Relaxed structures: MnFe4PtNi4

Films of MnFe4PtNi4 with (110) faces were cut to different thicknesses. Each has the bulk's composition, and bare surfaces. The in-plane lattice was held at the bulk's, and all atoms relaxed.

MnFe4PtNi4 (P4mm), spin-polarized, relaxed in r2SCAN (doubtful):
{"group": "P4mm", "cell": {"a": 2.626, "c": 17.419}, "sites": [["Fe", "1a", 0, 0, 0.2072], ["Fe", "1a", 0, 0, 0.4001], ["Fe", "1a", 0, 0, 0.5936], ["Fe", "1a", 0, 0, 0.7871], ["Mn", "1a", 0, 0, 0.0124], ["Ni", "1b", 0.5, 0.5, 0.1124], ["Ni", "1b", 0.5, 0.5, 0.3032], ["Ni", "1b", 0.5, 0.5, 0.4969], ["Ni", "1b", 0.5, 0.5, 0.69], ["Pt", "1b", 0.5, 0.5, 0.8972]]}

The (110) surface of MnFe4PtNi4 (P4mm), 3.6 Å film, spin-polarized, relaxed in PBEsol:
20
Lattice="17.6337 0 0 0 3.5864 0 0 0 14.7931" pbc="T T F"
Mn 17.491 1.793 6.308
Pt 1.721 0 6.409
Fe 3.635 1.793 6.542
Fe 14.066 1.793 6.531
Ni 5.355 0 6.605
Ni 8.859 0 6.61
Ni 12.358 0 6.604
Ni 15.789 0 6.607
Fe 7.104 1.793 6.567
Fe 10.608 1.793 6.564
Fe 7.104 0 8.226
Fe 10.608 0 8.229
Ni 5.355 1.793 8.188
Ni 8.859 1.793 8.183
Ni 12.358 1.793 8.189
Ni 15.789 1.793 8.186
Fe 3.635 0 8.251
Fe 14.066 0 8.262
Pt 1.721 1.793 8.384
Mn 17.491 0 8.485

The (110) surface of MnFe4PtNi4 (P4mm), 3.6 Å film, spin-polarized, relaxed in r2SCAN:
20
Lattice="17.4209 0 0 0 3.7149 0 0 0 14.7931" pbc="T T F"
Fe 6.995 1.857 6.313
Mn 17.348 1.857 6.326
Pt 1.87 0 6.427
Fe 13.804 1.857 6.382
Fe 3.802 1.857 6.487
Ni 5.501 0 6.595
Ni 8.497 0 6.609
Ni 12.209 0 6.633
Fe 10.353 1.857 6.593
Ni 15.434 0 6.657
Ni 15.434 1.857 8.136
Fe 10.353 0 8.2
Ni 5.501 1.857 8.198
Ni 8.497 1.857 8.184
Ni 12.209 1.857 8.16
Fe 3.802 0 8.306
Fe 13.804 0 8.411
Pt 1.87 1.857 8.366
Fe 6.995 0 8.48
Mn 17.348 0 8.467

The (110) surface of MnFe4PtNi4 (P4mm), 5.4 Å film, spin-polarized, relaxed in PBEsol:
30
Lattice="17.6337 0 0 0 3.5864 0 0 0 16.5863" pbc="T T F"
Mn 17.468 1.793 6.191
Pt 1.804 0 6.312
Fe 3.712 1.793 6.51
Ni 5.383 0 6.629
Ni 8.847 0 6.617
Ni 12.323 0 6.618
Ni 15.728 0 6.575
Fe 7.097 1.793 6.569
Fe 10.594 1.793 6.582
Fe 14.06 1.793 6.585
Fe 3.624 0 8.293
Fe 7.115 0 8.293
Fe 10.581 0 8.293
Fe 14.056 0 8.293
Mn 17.491 0 8.293
Pt 1.698 1.793 8.293
Ni 5.368 1.793 8.293
Ni 8.841 1.793 8.293
Ni 12.319 1.793 8.293
Ni 15.828 1.793 8.293
Ni 5.383 0 9.957
Ni 8.847 0 9.97
Ni 12.323 0 9.969
Ni 15.728 0 10.012
Fe 7.097 1.793 10.017
Fe 10.594 1.793 10.004
Fe 14.06 1.793 10.001
Fe 3.712 1.793 10.077
Pt 1.804 0 10.275
Mn 17.468 1.793 10.395

The (110) surface of MnFe4PtNi4 (P4mm), 5.4 Å film, spin-polarized, relaxed in r2SCAN:
30
Lattice="17.4209 0 0 0 3.7149 0 0 0 16.5863" pbc="T T F"
Fe 7.018 1.857 6.225
Mn 17.361 1.857 6.152
Pt 1.913 0 6.317
Fe 3.826 1.857 6.45
Ni 5.442 0 6.558
Ni 8.588 0 6.558
Ni 12.073 0 6.631
Ni 15.513 0 6.581
Fe 10.262 1.857 6.561
Fe 13.874 1.857 6.641
Fe 3.709 0 8.293
Fe 7.008 0 8.293
Fe 10.306 0 8.293
Fe 13.823 0 8.293
Mn 17.354 0 8.293
Pt 1.786 1.857 8.293
Ni 5.5 1.857 8.293
Ni 8.488 1.857 8.293
Ni 12.043 1.857 8.293
Ni 15.686 1.857 8.293
Fe 13.874 1.857 9.946
Ni 5.442 0 10.028
Ni 8.588 0 10.028
Ni 12.073 0 9.955
Ni 15.513 0 10.005
Fe 10.262 1.857 10.026
Fe 3.826 1.857 10.137
Pt 1.913 0 10.269
Fe 7.018 1.857 10.361
Mn 17.361 1.857 10.434

The (110) surface of MnFe4PtNi4 (P4mm), 7.2 Å film, spin-polarized, relaxed in PBEsol:
40
Lattice="17.6337 0 0 0 3.5864 0 0 0 18.3794" pbc="T T F"
Mn 17.442 1.793 6.093
Pt 1.809 0 6.243
Ni 15.687 0 6.542
Fe 3.758 1.793 6.495
Fe 7.095 1.793 6.603
Fe 10.608 1.793 6.605
Fe 14.025 1.793 6.599
Ni 5.398 0 6.651
Ni 8.847 0 6.651
Ni 12.344 0 6.663
Mn 17.473 0 8.157
Pt 1.713 1.793 8.192
Fe 3.628 0 8.274
Fe 7.115 0 8.32
Fe 10.586 0 8.308
Fe 14.086 0 8.337
Ni 5.356 1.793 8.332
Ni 8.853 1.793 8.312
Ni 12.326 1.793 8.328
Ni 15.822 1.793 8.274
Ni 5.356 0 10.048
Fe 14.086 1.793 10.042
Ni 8.853 0 10.067
Ni 12.326 0 10.051
Ni 15.822 0 10.105
Fe 3.628 1.793 10.105
Fe 7.115 1.793 10.059
Fe 10.586 1.793 10.071
Pt 1.713 0 10.187
Mn 17.473 1.793 10.222
Ni 5.398 1.793 11.728
Ni 8.847 1.793 11.728
Ni 12.344 1.793 11.717
Fe 7.095 0 11.776
Fe 10.608 0 11.775
Fe 14.025 0 11.781
Ni 15.687 1.793 11.838
Fe 3.758 0 11.884
Pt 1.809 1.793 12.137
Mn 17.442 0 12.286

The (110) surface of MnFe4PtNi4 (P4mm), 7.2 Å film, spin-polarized, relaxed in r2SCAN:
40
Lattice="17.4209 0 0 0 3.7149 0 0 0 18.3794" pbc="T T F"
Mn 17.229 1.857 6.001
Pt 1.811 0 6.223
Fe 3.766 1.857 6.438
Ni 15.393 0 6.466
Fe 6.959 1.857 6.511
Fe 10.579 1.857 6.495
Fe 13.797 1.857 6.498
Ni 5.356 0 6.648
Ni 8.734 0 6.624
Ni 12.228 0 6.657
Mn 17.24 0 8.109
Pt 1.666 1.857 8.174
Ni 15.632 1.857 8.218
Fe 3.559 0 8.28
Fe 7.057 0 8.327
Fe 10.446 0 8.291
Ni 5.306 1.857 8.325
Ni 8.761 1.857 8.266
Ni 12.173 1.857 8.326
Fe 13.938 0 8.354
Fe 13.938 1.857 10.025
Ni 5.306 0 10.054
Ni 8.761 0 10.113
Ni 12.173 0 10.054
Fe 3.559 1.857 10.099
Fe 7.057 1.857 10.053
Fe 10.446 1.857 10.088
Pt 1.666 0 10.206
Ni 15.632 0 10.161
Mn 17.24 1.857 10.27
Ni 5.356 1.857 11.732
Ni 12.228 1.857 11.722
Ni 8.734 1.857 11.755
Fe 3.766 0 11.941
Fe 6.959 0 11.868
Fe 10.579 0 11.884
Fe 13.797 0 11.882
Ni 15.393 1.857 11.914
Pt 1.811 1.857 12.157
Mn 17.229 0 12.378
